Relaxed structures: VB

In VB, every V atom was replaced by Ti, Fe or Co. Each began in the structure of VB, and the atoms and the lattice relaxed within its symmetry.

VB (Pnma), relaxed in r2SCAN+rVV10:
{"group": "Pnma", "cell": {"a": 5.639, "b": 2.962, "c": 4.289}, "sites": [["B", "4c", 0.0342, 0.25, 0.6083], ["V", "4c", 0.1728, 0.25, 0.12]]}

VB (Pnma), relaxed in HISS:
{"group": "Pnma", "cell": {"a": 5.559, "b": 2.944, "c": 4.257}, "sites": [["B", "4c", 0.0363, 0.25, 0.6078], ["V", "4c", 0.1696, 0.25, 0.1183]]}

FeB (Pnma), spin-polarized, relaxed in r2SCAN+rVV10:
{"group": "Pnma", "cell": {"a": 5.471, "b": 2.914, "c": 4.061}, "sites": [["B", "4c", 0.0356, 0.25, 0.6148], ["Fe", "4c", 0.1792, 0.25, 0.1192]]}

FeB (Pnma), held on the lattice of VB, spin-polarized, relaxed in r2SCAN:
{"group": "Pnma", "cell": {"a": 5.648, "b": 2.966, "c": 4.296}, "sites": [["B", "4c", 0.0336, 0.25, 0.6053], ["Fe", "4c", 0.1789, 0.25, 0.1224]]}

FeB (Pnma), held on the lattice of VB, spin-polarized, relaxed in PBEsol:
{"group": "Pnma", "cell": {"a": 5.625, "b": 2.954, "c": 4.275}, "sites": [["B", "4c", 0.0333, 0.25, 0.6137], ["Fe", "4c", 0.1816, 0.25, 0.1247]]}

FeB (Pnma), held on the lattice of VB, spin-polarized, relaxed in r2SCAN+rVV10:
{"group": "Pnma", "cell": {"a": 5.639, "b": 2.962, "c": 4.289}, "sites": [["B", "4c", 0.0339, 0.25, 0.6063], ["Fe", "4c", 0.1788, 0.25, 0.1221]]}

FeB (Pnma), held on the lattice of VB, spin-polarized, relaxed in HSE06 (doubtful):
{"group": "Pnma", "cell": {"a": 5.599, "b": 2.955, "c": 4.271}, "sites": [["B", "4c", 0.0298, 0.25, 0.5912], ["Fe", "4c", 0.1672, 0.25, 0.1133]]}
